Relaxed structures: Sr8Ca

Films of Sr8Ca were cut with (100), (110) or (101) faces. Each has the bulk's composition, and bare surfaces. Indices refer to the conventional cell of the ordered crystal (I4/mmm). On the cubic axes of the simpler crystal in which Ca and Sr aren't told apart, (100) is of the type {110}, (110) is of the type {100} and (101) is of the type {311}. The in-plane lattice was held at the bulk's, and all atoms relaxed.

Sr8Ca (I4/mmm), relaxed in r2SCAN+rVV10:
{"group": "I4/mmm", "cell": {"a": 12.708, "c": 6.032}, "sites": [["Ca", "2a", 0, 0, 0], ["Sr", "8h", 0.1639, 0.1639, 0.5], ["Sr", "8i", 0, 0.3309, 0]]}

The (100) surface of Sr8Ca (I4/mmm), 12.4 Å film, relaxed in r2SCAN:
18
Lattice="12.7855 0 0 0 6.0645 0 0 0 23.4225" pbc="T T F"
Sr 0 0 6.45
Sr 4.303 0 6.44
Sr 8.483 0 6.44
Ca 6.393 3.032 8.516
Sr 2.166 3.032 8.556
Sr 10.619 3.032 8.556
Sr 4.295 0 10.577
Sr 8.49 0 10.577
Sr 0 0 10.686
Sr 6.393 3.032 12.736
Sr 2.097 3.032 12.845
Sr 10.688 3.032 12.845
Ca 0 0 14.907
Sr 4.227 0 14.866
Sr 8.559 0 14.866
Sr 2.09 3.032 16.983
Sr 6.393 3.032 16.973
Sr 10.696 3.032 16.983

The (100) surface of Sr8Ca (I4/mmm), 12.4 Å film, relaxed in PBEsol:
18
Lattice="12.4337 0 0 0 5.8835 0 0 0 23.4225" pbc="T T F"
Sr 0 0 6.571
Sr 4.179 0 6.553
Sr 8.255 0 6.553
Sr 2.104 2.942 8.645
Ca 6.217 2.942 8.599
Sr 10.33 2.942 8.645
Sr 4.173 0 10.601
Sr 8.261 0 10.601
Sr 0 0 10.708
Sr 6.217 2.942 12.715
Sr 2.044 2.942 12.822
Sr 10.39 2.942 12.822
Ca 0 0 14.824
Sr 4.113 0 14.778
Sr 8.321 0 14.778
Sr 2.038 2.942 16.869
Sr 6.217 2.942 16.851
Sr 10.396 2.942 16.869

The (100) surface of Sr8Ca (I4/mmm), 12.4 Å film, relaxed in r2SCAN+rVV10:
18
Lattice="12.7072 0 0 0 6.0324 0 0 0 23.4225" pbc="T T F"
Sr 4.274 0 6.445
Sr 8.433 0 6.445
Sr 0 0 6.458
Ca 6.354 3.016 8.527
Sr 2.152 3.016 8.573
Sr 10.555 3.016 8.573
Sr 4.269 0 10.58
Sr 8.438 0 10.58
Sr 0 0 10.692
Sr 6.354 3.016 12.73
Sr 2.084 3.016 12.843
Sr 10.623 3.016 12.843
Sr 4.201 0 14.85
Sr 8.506 0 14.85
Ca 0 0 14.895
Sr 2.079 3.016 16.978
Sr 6.354 3.016 16.965
Sr 10.628 3.016 16.978

The (110) surface of Sr8Ca (I4/mmm), 17.6 Å film, relaxed in r2SCAN:
18
Lattice="6.0645 0 0 -3.0323 9.0407 0 0 0 27.61" pbc="T T F"
Sr 0 0 6.402
Sr 3.032 2.995 6.378
Sr 0 6.046 6.378
Ca 3.032 0 9.281
Sr 0 2.971 9.305
Sr 3.032 6.069 9.305
Sr 0 0 12.248
Sr 3.032 2.987 12.279
Sr 0 6.054 12.279
Sr 0 2.987 15.331
Sr 3.032 6.054 15.331
Sr 3.032 0 15.362
Ca 0 0 18.329
Sr 3.032 2.971 18.305
Sr 0 6.069 18.305
Sr 3.032 0 21.208
Sr 0 2.995 21.232
Sr 3.032 6.046 21.232

The (110) surface of Sr8Ca (I4/mmm), 17.6 Å film, relaxed in PBEsol:
18
Lattice="5.8835 0 0 -2.9418 8.7919 0 0 0 27.61" pbc="T T F"
Sr 2.942 2.913 6.546
Sr 0 5.879 6.546
Sr 0 0 6.573
Ca 2.942 0 9.395
Sr 0 2.897 9.417
Sr 2.942 5.894 9.417
Sr 0 0 12.293
Sr 2.942 2.905 12.321
Sr 0 5.887 12.321
Sr 2.942 0 15.317
Sr 0 2.905 15.289
Sr 2.942 5.887 15.289
Ca 0 0 18.215
Sr 2.942 2.897 18.193
Sr 0 5.894 18.193
Sr 2.942 0 21.037
Sr 0 2.913 21.064
Sr 2.942 5.879 21.064

The (110) surface of Sr8Ca (I4/mmm), 17.6 Å film, relaxed in r2SCAN+rVV10:
18
Lattice="6.0324 0 0 -3.0162 8.9854 0 0 0 27.61" pbc="T T F"
Sr 0 0 6.424
Sr 3.016 2.977 6.4
Sr 0 6.008 6.4
Ca 3.016 0 9.302
Sr 0 2.953 9.326
Sr 3.016 6.032 9.326
Sr 0 0 12.257
Sr 3.016 2.969 12.287
Sr 0 6.017 12.287
Sr 0 2.969 15.323
Sr 3.016 6.017 15.323
Sr 3.016 0 15.353
Ca 0 0 18.308
Sr 3.016 2.953 18.284
Sr 0 6.032 18.284
Sr 3.016 0 21.186
Sr 0 2.977 21.21
Sr 3.016 6.008 21.21

The (101) surface of Sr8Ca (I4/mmm), 10.6 Å film, relaxed in r2SCAN:
18
Lattice="9.5357 -0.0021 0 -0.9622 9.487 0 0 0 21.8897" pbc="T T F"
Sr 1.874 1.129 6.483
Sr 5.007 4.092 6.475
Sr 7.639 7.507 6.483
Sr 0.934 4.862 8.18
Sr 3.831 8.066 8.18
Ca 7.682 1.674 8.39
Sr 3.817 2.309 10.022
Sr 6.66 5.454 10.022
Sr -0.027 8.642 10.034
Sr -0.043 2.897 11.867
Sr 2.839 6.051 11.856
Sr 5.687 9.236 11.867
Ca 5.628 3.53 13.5
Sr 2.84 0.344 13.71
Sr 8.517 6.625 13.71
Sr 8.303 1.112 15.415
Sr 1.9 4.077 15.406
Sr 4.708 7.184 15.406

The (101) surface of Sr8Ca (I4/mmm), 10.6 Å film, relaxed in PBEsol:
18
Lattice="9.271 0 0 -0.9334 9.2239 0 0 0 21.8897" pbc="T T F"
Sr 1.829 1.096 6.577
Sr 4.856 3.991 6.565
Sr 7.431 7.293 6.577
Sr 0.909 4.729 8.26
Sr 3.724 7.844 8.26
Ca 7.464 1.634 8.45
Sr 3.709 2.248 10.039
Sr 6.474 5.308 10.039
Sr -0.027 8.404 10.048
Sr 2.764 5.882 11.841
Sr -0.038 2.814 11.851
Sr 5.534 8.979 11.851
Ca 5.478 3.429 13.439
Sr 2.762 0.333 13.629
Sr 8.284 6.443 13.629
Sr 8.086 1.072 15.324
Sr 1.841 3.967 15.313
Sr 4.577 6.993 15.313

The (101) surface of Sr8Ca (I4/mmm), 10.6 Å film, relaxed in r2SCAN+rVV10:
18
Lattice="9.4781 -0.0028 0 -0.9571 9.4296 0 0 0 21.8897" pbc="T T F"
Sr 1.869 1.116 6.483
Sr 4.989 4.055 6.476
Sr 7.599 7.455 6.483
Sr 0.933 4.828 8.186
Sr 3.811 8.012 8.186
Ca 7.641 1.657 8.398
Sr 3.794 2.293 10.023
Sr 6.621 5.421 10.023
Sr -0.025 8.587 10.036
Sr -0.043 2.881 11.866
Sr 2.819 6.016 11.854
Sr 5.651 9.18 11.866
Ca 5.587 3.514 13.492
Sr 2.818 0.346 13.704
Sr 8.461 6.589 13.704
Sr 8.239 1.117 15.414
Sr 1.882 4.058 15.407
Sr 4.673 7.146 15.407
